Relaxed structures: TaMo3S6Se2

In TaMo3S6Se2, one Se atom in 8 was replaced by Cl or I. All runs used one cell of 48 atoms, in which the atoms and the lattice relaxed.

TaMo3S6Se2 (P-6m2), relaxed in r2SCAN+D3(BJ):
{"group": "P-6m2", "cell": {"a": 3.239, "c": 24.937}, "sites": [["Mo", "1c", "1/3", "2/3", 0], ["Mo", "2g", 0, 0, 0.2454], ["S", "2g", 0, 0, 0.0614], ["S", "2h", "1/3", "2/3", 0.184], ["S", "2h", "1/3", "2/3", 0.3069], ["Se", "2g", 0, 0, 0.4306], ["Ta", "1d", "1/3", "2/3", 0.5]]}

TaMo3S6Se2 (P-6m2), relaxed in rVV10:
{"group": "P-6m2", "cell": {"a": 3.285, "c": 25.135}, "sites": [["Mo", "1c", "1/3", "2/3", 0], ["Mo", "2g", 0, 0, 0.2448], ["S", "2g", 0, 0, 0.0618], ["S", "2h", "1/3", "2/3", 0.1829], ["S", "2h", "1/3", "2/3", 0.3066], ["Se", "2g", 0, 0, 0.4297], ["Ta", "1d", "1/3", "2/3", 0.5]]}

TaMo3S6Se2 (P-6m2), relaxed in HSE06+D3(BJ):
{"group": "P-6m2", "cell": {"a": 3.18, "c": 24.045}, "sites": [["Mo", "1e", "2/3", "1/3", 0], ["Mo", "2g", 0, 0, 0.2459], ["S", "2g", 0, 0, 0.0636], ["S", "2i", "2/3", "1/3", 0.1823], ["S", "2i", "2/3", "1/3", 0.3094], ["Se", "2g", 0, 0, 0.4277], ["Ta", "1f", "2/3", "1/3", 0.5]]}

Cl substituting for Se in TaMo3S6Se2 (P-6m2), 1 in 8, relaxed in r2SCAN+D3(BJ):
{"group": "P3m1", "cell": {"a": 6.464, "c": 24.946}, "sites": [["Cl", "1a", 0, 0, 0.5631], ["Mo", "1a", 0, 0, 0.2457], ["Mo", "1a", 0, 0, 0.7548], ["Mo", "1c", "2/3", "1/3", 0.0002], ["Mo", "3d", 0.0001, 0.5, 0.2457], ["Mo", "3d", "1/6", 0.3333, 0.0002], ["Mo", "3d", 0.5, 0.0001, 0.7546], ["S", "1a", 0, 0, 0.0617], ["S", "1a", 0, 0, 0.9387], ["S", "1c", "2/3", "1/3", 0.1842], ["S", "1c", "2/3", "1/3", 0.3071], ["S", "1c", "2/3", "1/3", 0.6932], ["S", "1c", "2/3", "1/3", 0.8161], ["S", "3d", 0, 0.5, 0.0617], ["S", "3d", 0.1665, 0.333, 0.6932], ["S", "3d", 0.1666, 0.3331, 0.3072], ["S", "3d", 0.1667, 0.3334, 0.1842], ["S", "3d", 0.1667, 0.3335, 0.8162], ["S", "3d", 0.5, 0, 0.9387], ["Se", "1a", 0, 0, 0.4335], ["Se", "3d", 0.5004, 0.0009, 0.4294], ["Se", "3d", 0.5007, 0.0014, 0.5703], ["Ta", "1c", "2/3", "1/3", 0.4998], ["Ta", "3d", 0.1749, 0.3499, 0.4993]]}

Cl substituting for Se in TaMo3S6Se2 (P-6m2), 1 in 8, relaxed in rVV10:
{"group": "P3m1", "cell": {"a": 6.557, "c": 25.136}, "sites": [["Cl", "1a", 0, 0, 0.5638], ["Mo", "1a", 0, 0, 0.2451], ["Mo", "1a", 0, 0, 0.7553], ["Mo", "1c", "2/3", "1/3", 0.0001], ["Mo", "3d", 0.0001, 0.5, 0.2451], ["Mo", "3d", "1/6", 0.3333, 0.0001], ["Mo", "3d", 0.5, 0.0001, 0.7551], ["S", "1a", 0, 0, 0.0621], ["S", "1a", 0, 0, 0.9382], ["S", "1c", "2/3", "1/3", 0.1832], ["S", "1c", "2/3", "1/3", 0.307], ["S", "1c", "2/3", "1/3", 0.6932], ["S", "1c", "2/3", "1/3", 0.8171], ["S", "3d", 0, 0.5, 0.0621], ["S", "3d", 0.1665, 0.333, 0.6932], ["S", "3d", 0.1665, 0.3331, 0.307], ["S", "3d", 0.1667, 0.3334, 0.1832], ["S", "3d", 0.1667, 0.3335, 0.8171], ["S", "3d", 0.5, 0, 0.9382], ["Se", "1a", 0, 0, 0.433], ["Se", "3d", 0.5004, 0.0008, 0.4286], ["Se", "3d", 0.5007, 0.0013, 0.5714], ["Ta", "1c", "2/3", "1/3", 0.5], ["Ta", "3d", 0.1752, 0.3504, 0.4995]]}

Cl substituting for Se in TaMo3S6Se2 (P-6m2), 1 in 8, relaxed in HSE06+D3(BJ):
{"group": "P3m1", "cell": {"a": 6.35, "c": 24.034}, "sites": [["Cl", "1a", 0, 0, 0.5652], ["Mo", "1a", 0, 0, 0.2461], ["Mo", "1a", 0, 0, 0.7545], ["Mo", "1c", "2/3", "1/3", 0.0003], ["Mo", "3d", 0.0001, 0.5, 0.2462], ["Mo", "3d", "1/6", 0.3333, 0.0003], ["Mo", "3d", 0.5, 0.0001, 0.7543], ["S", "1a", 0, 0, 0.0639], ["S", "1a", 0, 0, 0.9366], ["S", "1c", "2/3", "1/3", 0.1825], ["S", "1c", "2/3", "1/3", 0.3097], ["S", "1c", "2/3", "1/3", 0.6907], ["S", "1c", "2/3", "1/3", 0.818], ["S", "3d", 0, 0.5, 0.0639], ["S", "3d", 0.1664, 0.3328, 0.6907], ["S", "3d", 0.1665, 0.3331, 0.3098], ["S", "3d", 0.1667, 0.3334, 0.1825], ["S", "3d", 0.1668, 0.3335, 0.8181], ["S", "3d", 0.5, 0, 0.9366], ["Se", "1a", 0, 0, 0.4302], ["Se", "3d", 0.5003, 0.0007, 0.4265], ["Se", "3d", 0.5005, 0.0009, 0.5729], ["Ta", "1c", "2/3", "1/3", 0.4997], ["Ta", "3d", 0.1744, 0.3487, 0.4991]]}

I substituting for Se in TaMo3S6Se2 (P-6m2), 1 in 8, relaxed in r2SCAN+D3(BJ):
{"group": "P3m1", "cell": {"a": 6.49, "c": 25.077}, "sites": [["I", "1a", 0, 0, 0.5757], ["Mo", "1a", 0, 0, 0.2447], ["Mo", "1a", 0, 0, 0.7568], ["Mo", "1c", "2/3", "1/3", 0.0009], ["Mo", "3d", 0, 0.5, 0.2448], ["Mo", "3d", 0.1667, 0.3333, 0.0009], ["Mo", "3d", 0.5002, 0.0003, 0.757], ["S", "1a", 0, 0, 0.0619], ["S", "1a", 0, 0, 0.9399], ["S", "1c", "2/3", "1/3", 0.1838], ["S", "1c", "2/3", "1/3", 0.3058], ["S", "1c", "2/3", "1/3", 0.6957], ["S", "1c", "2/3", "1/3", 0.818], ["S", "3d", 0, 0.5, 0.9399], ["S", "3d", 0.1665, 0.3331, 0.3058], ["S", "3d", 0.1665, 0.3331, 0.8179], ["S", "3d", 0.1667, 0.3334, 0.1838], ["S", "3d", 0.1673, 0.3346, 0.696], ["S", "3d", 0.5, 0, 0.0619], ["Se", "1a", 0, 0, 0.4317], ["Se", "3d", 0.5007, 0.0013, 0.4265], ["Se", "3d", 0.501, 0.002, 0.5659], ["Ta", "1c", "2/3", "1/3", 0.4958], ["Ta", "3d", 0.1754, 0.3509, 0.4961]]}

I substituting for Se in TaMo3S6Se2 (P-6m2), 1 in 8, relaxed in rVV10:
{"group": "P3m1", "cell": {"a": 6.584, "c": 25.257}, "sites": [["I", "1a", 0, 0, 0.577], ["Mo", "1a", 0, 0, 0.2441], ["Mo", "1a", 0, 0, 0.7574], ["Mo", "1c", "2/3", "1/3", 0.0008], ["Mo", "3d", 0, 0.5, 0.2442], ["Mo", "3d", 0.1667, 0.3333, 0.0008], ["Mo", "3d", 0.5002, 0.0004, 0.7576], ["S", "1a", 0, 0, 0.0623], ["S", "1a", 0, 0, 0.9394], ["S", "1c", "2/3", "1/3", 0.1827], ["S", "1c", "2/3", "1/3", 0.3056], ["S", "1c", "2/3", "1/3", 0.6958], ["S", "1c", "2/3", "1/3", 0.8191], ["S", "3d", 0, 0.5, 0.9394], ["S", "3d", 0.1665, 0.333, 0.3056], ["S", "3d", 0.1665, 0.3331, 0.819], ["S", "3d", 0.1667, 0.3334, 0.1827], ["S", "3d", 0.1673, 0.3347, 0.6961], ["S", "3d", 0.5, 0, 0.0623], ["Se", "1a", 0, 0, 0.4306], ["Se", "3d", 0.5006, 0.0012, 0.4256], ["Se", "3d", 0.5009, 0.0018, 0.5669], ["Ta", "1c", "2/3", "1/3", 0.496], ["Ta", "3d", 0.175, 0.3499, 0.4961]]}

I substituting for Se in TaMo3S6Se2 (P-6m2), 1 in 8, relaxed in HSE06+D3(BJ):
{"group": "P3m1", "cell": {"a": 6.375, "c": 24.129}, "sites": [["I", "1a", 0, 0, 0.5781], ["Mo", "1a", 0, 0, 0.2454], ["Mo", "1a", 0, 0, 0.756], ["Mo", "1c", "2/3", "1/3", 0.0008], ["Mo", "3d", 0.0001, 0.5, 0.2454], ["Mo", "3d", 0.1667, 0.3333, 0.0008], ["Mo", "3d", 0.5002, 0.0004, 0.7563], ["S", "1a", 0, 0, 0.0641], ["S", "1a", 0, 0, 0.9376], ["S", "1c", "2/3", "1/3", 0.1821], ["S", "1c", "2/3", "1/3", 0.3085], ["S", "1c", "2/3", "1/3", 0.6927], ["S", "1c", "2/3", "1/3", 0.8196], ["S", "3d", 0, 0.5, 0.9375], ["S", "3d", 0.1664, 0.3329, 0.8195], ["S", "3d", 0.1665, 0.3331, 0.3086], ["S", "3d", 0.1667, 0.3334, 0.1821], ["S", "3d", 0.1677, 0.3353, 0.6931], ["S", "3d", 0.5, 0, 0.0641], ["Se", "1a", 0, 0, 0.4282], ["Se", "3d", 0.5007, 0.0014, 0.5692], ["Se", "3d", 0.5008, 0.0016, 0.424], ["Ta", "1c", "2/3", "1/3", 0.4963], ["Ta", "3d", 0.1747, 0.3493, 0.4963]]}
